Relaxed structures: MoS2

The amount of Rh in MoS2 was varied, by putting it in place of one Mo atom in cells of 60, 39 and 21 atoms. In each cell the atoms and the lattice relaxed.

MoS2 (R3m), relaxed in LDA (Quantum ESPRESSO):
{"group": "R3m", "cell": {"a": 3.125, "c": 17.904}, "sites": [["Mo", "3a", 0, 0, 0], ["S", "3a", 0, 0, 0.2467], ["S", "3a", 0, 0, 0.4201]]}

Rh substituting for Mo in MoS2 (R3m), 5% Rh, spin-polarized, relaxed in r2SCAN+D3(BJ) (our DFT code):
60
Lattice="-9.5417 -5.5089 -0.0003 7.952 -4.5915 6.1251 -0.0003 9.1824 6.1251" pbc="T T T"
Rh 0.004 0.002 0.049
S -7.953 -4.591 1.512
S -3.177 -1.834 1.544
S 0.004 -1.83 1.513
S -1.583 0.918 1.513
S -4.755 -4.586 1.555
S -6.349 -1.825 1.555
S -4.789 -6.417 4.565
S -1.591 -6.42 4.576
S -6.366 -3.676 4.573
S -3.185 -3.67 4.575
S -0.004 -3.665 4.573
S 3.167 -3.656 4.566
S -7.952 -0.939 4.565
S -4.771 -0.924 4.575
S -1.594 -0.92 4.576
S 1.583 -0.915 4.577
S -6.355 1.832 4.576
S -3.175 1.829 4.573
S -0.001 1.828 4.577
S -1.583 4.571 4.566
Mo -3.205 -7.299 6.122
Mo 0.024 -7.299 6.122
Mo -1.593 -4.583 6.123
Mo 1.589 -4.581 6.125
Mo 4.723 -4.587 6.123
Mo -3.183 -1.838 6.126
Mo -0.005 -1.833 6.127
Mo 3.172 -1.829 6.127
Mo -7.923 0.874 6.122
Mo -4.766 0.912 6.123
Mo -1.59 0.912 6.127
Mo 1.587 0.916 6.128
Mo 4.764 0.921 6.125
Mo -6.309 3.67 6.122
Mo -3.173 3.667 6.125
Mo 0.002 3.661 6.127
Mo 3.179 3.665 6.125
Mo -1.611 6.384 6.123
S -1.59 -6.42 7.669
S -3.183 -3.671 7.675
S -0.006 -3.668 7.675
S 3.168 -3.66 7.684
S -4.771 -0.921 7.675
S -1.595 -0.921 7.677
S 1.582 -0.915 7.679
S 4.756 -0.908 7.683
S -6.355 1.833 7.669
S -3.179 1.829 7.675
S -0.001 1.827 7.679
S 3.178 1.835 7.676
S -1.586 4.573 7.684
S 1.592 4.573 7.683
S -1.587 -2.764 10.724
S -3.187 0.008 10.724
S 0.011 0.006 10.724
S 3.198 0.007 10.691
S 1.605 2.767 10.691
S 4.775 2.757 10.703
Mo 3.186 1.839 12.249

Rh substituting for Mo in MoS2 (R3m), 5% Rh, spin-polarized, relaxed in rVV10 (our DFT code):
60
Lattice="-9.6847 -5.5915 -0.0004 8.0712 -4.6603 6.1514 -0.0003 9.32 6.1514" pbc="T T T"
Mo -4.837 -2.793 -0.001
Rh 0.004 0.002 0.025
S -8.063 -4.655 1.538
S 0.004 -1.868 1.539
S -1.616 0.938 1.539
S -4.824 -4.654 1.578
S -6.443 -1.851 1.578
S -3.225 -1.862 1.567
S -4.861 -6.513 4.569
S -1.615 -6.516 4.581
S -6.462 -3.731 4.575
S -3.233 -3.724 4.578
S -0.004 -3.719 4.576
S 3.214 -3.711 4.57
S -8.071 -0.953 4.569
S -4.842 -0.938 4.578
S -1.618 -0.934 4.579
S 1.606 -0.929 4.58
S -6.45 1.859 4.581
S -3.223 1.856 4.576
S -0.001 1.855 4.58
S -1.607 4.639 4.57
Mo -3.254 -7.406 6.15
Mo 0.025 -7.406 6.149
Mo -1.617 -4.651 6.149
Mo -8.04 0.885 6.15
Mo -4.837 0.925 6.149
Mo -6.401 3.725 6.149
Mo 4.792 -4.656 6.151
Mo 1.613 -4.649 6.151
Mo -3.23 -1.865 6.152
Mo -0.006 -1.86 6.153
Mo 3.218 -1.856 6.154
Mo -1.614 0.925 6.153
Mo 1.611 0.93 6.153
Mo 4.835 0.935 6.151
Mo -3.22 3.721 6.151
Mo 0.002 3.715 6.154
Mo 3.227 3.72 6.151
Mo -1.636 6.477 6.151
S -1.614 -6.515 7.717
S -3.231 -3.726 7.723
S -0.007 -3.722 7.723
S 3.214 -3.714 7.732
S -4.842 -0.935 7.723
S -1.619 -0.934 7.725
S 1.605 -0.928 7.727
S 4.826 -0.92 7.732
S -6.449 1.859 7.717
S -3.227 1.856 7.723
S -0.001 1.853 7.727
S 3.225 1.862 7.724
S -1.609 4.64 7.732
S 1.616 4.64 7.732
S 3.247 0.007 10.721
S 1.629 2.809 10.721
S 4.847 2.798 10.734
S -1.61 -2.805 10.757
S -3.234 0.008 10.757
S 0.011 0.006 10.758

Rh substituting for Mo in MoS2 (R3m), 7.69% Rh, spin-polarized, relaxed in r2SCAN+D3(BJ) (our DFT code):
{"group": "R3", "cell": {"a": 11.487, "c": 18.34}, "sites": [["Mo", "9b", 0.0214, 0.4325, 0.6666], ["Mo", "9b", 0.0515, 0.8724, 0.3335], ["Mo", "9b", 0.099, 0.7445, 0.6664], ["Mo", "9b", 0.1795, 0.0512, 0.6666], ["Rh", "3a", 0, 0, 0.0038], ["S", "3a", 0, 0, 0.5822], ["S", "3a", 0, 0, 0.7509], ["S", "9b", 0.0257, 0.4361, 0.249], ["S", "9b", 0.0259, 0.4365, 0.4175], ["S", "9b", 0.051, 0.8722, 0.0825], ["S", "9b", 0.0519, 0.8708, 0.9166], ["S", "9b", 0.1035, 0.7455, 0.2483], ["S", "9b", 0.1036, 0.7449, 0.4182], ["S", "9b", 0.1784, 0.0514, 0.2486], ["S", "9b", 0.1787, 0.0513, 0.4183]]}

Rh substituting for Mo in MoS2 (R3m), 7.69% Rh, spin-polarized, relaxed in rVV10 (our DFT code):
{"group": "R3", "cell": {"a": 11.658, "c": 18.417}, "sites": [["Mo", "9b", 0.0214, 0.4325, 0.6666], ["Mo", "9b", 0.0515, 0.8725, 0.3334], ["Mo", "9b", 0.0989, 0.7445, 0.6664], ["Mo", "9b", 0.1795, 0.0511, 0.6666], ["Rh", "3a", 0, 0, 0.0043], ["S", "3a", 0, 0, 0.5813], ["S", "3a", 0, 0, 0.7518], ["S", "9b", 0.0257, 0.4361, 0.2481], ["S", "9b", 0.0259, 0.4365, 0.4183], ["S", "9b", 0.0513, 0.8715, 0.0836], ["S", "9b", 0.052, 0.8704, 0.9156], ["S", "9b", 0.1036, 0.7456, 0.2474], ["S", "9b", 0.1037, 0.7449, 0.419], ["S", "9b", 0.1784, 0.0514, 0.2477], ["S", "9b", 0.1786, 0.0512, 0.4191]]}

Rh substituting for Mo in MoS2 (R3m), 14.3% Rh, spin-polarized, relaxed in r2SCAN+D3(BJ) (our DFT code):
{"group": "R3", "cell": {"a": 8.467, "c": 18.15}, "sites": [["Mo", "9b", 0.0422, 0.2289, 0.6667], ["Mo", "9b", 0.1433, 0.7078, 0], ["Rh", "3a", 0, 0, 0.9989], ["S", "3a", 0, 0, 0.2472], ["S", "3a", 0, 0, 0.4196], ["S", "9b", 0.0469, 0.2384, 0.0828], ["S", "9b", 0.0471, 0.2378, 0.9175], ["S", "9b", 0.1405, 0.712, 0.4191], ["S", "9b", 0.1411, 0.7125, 0.2475]]}

Rh substituting for Mo in MoS2 (R3m), 14.3% Rh, spin-polarized, relaxed in rVV10 (our DFT code):
{"group": "R3", "cell": {"a": 8.594, "c": 18.23}, "sites": [["Mo", "9b", 0.042, 0.2289, 0.6668], ["Mo", "9b", 0.1435, 0.7081, 0], ["Rh", "3a", 0, 0, 0.9984], ["S", "3a", 0, 0, 0.2464], ["S", "3a", 0, 0, 0.4204], ["S", "9b", 0.0469, 0.2392, 0.084], ["S", "9b", 0.0472, 0.2389, 0.9164], ["S", "9b", 0.1403, 0.7119, 0.42], ["S", "9b", 0.141, 0.7124, 0.2467]]}

Rh substituting for Mo in MoS2 (R3m), 14.3% Rh, spin-polarized, relaxed in LDA (Quantum ESPRESSO) (doubtful):
{"group": "R3", "cell": {"a": 8.319, "c": 17.577}, "sites": [["Mo", "9b", 0.0425, 0.2285, 0.6667], ["Mo", "9b", 0.1438, 0.7082, 0.0001], ["Rh", "3a", 0, 0, 0.9991], ["S", "3a", 0, 0, 0.2441], ["S", "3a", 0, 0, 0.423], ["S", "9b", 0.046, 0.2374, 0.086], ["S", "9b", 0.0466, 0.2385, 0.9143], ["S", "9b", 0.1403, 0.7123, 0.4223], ["S", "9b", 0.1409, 0.7129, 0.2444]]}

Rh substituting for Mo in MoS2 (R3m), 14.3% Rh, spin-polarized, relaxed in r2SCAN+rVV10 (VASP):
{"group": "R3", "cell": {"a": 8.479, "c": 18.249}, "sites": [["Mo", "9b", 0.0423, 0.229, 0.6667], ["Mo", "9b", 0.1433, 0.7078, 0], ["Rh", "3a", 0, 0, 0.999], ["S", "3a", 0, 0, 0.2475], ["S", "3a", 0, 0, 0.4193], ["S", "9b", 0.0469, 0.2382, 0.0825], ["S", "9b", 0.0471, 0.2377, 0.9178], ["S", "9b", 0.1406, 0.7122, 0.4188], ["S", "9b", 0.1411, 0.7126, 0.2478]]}
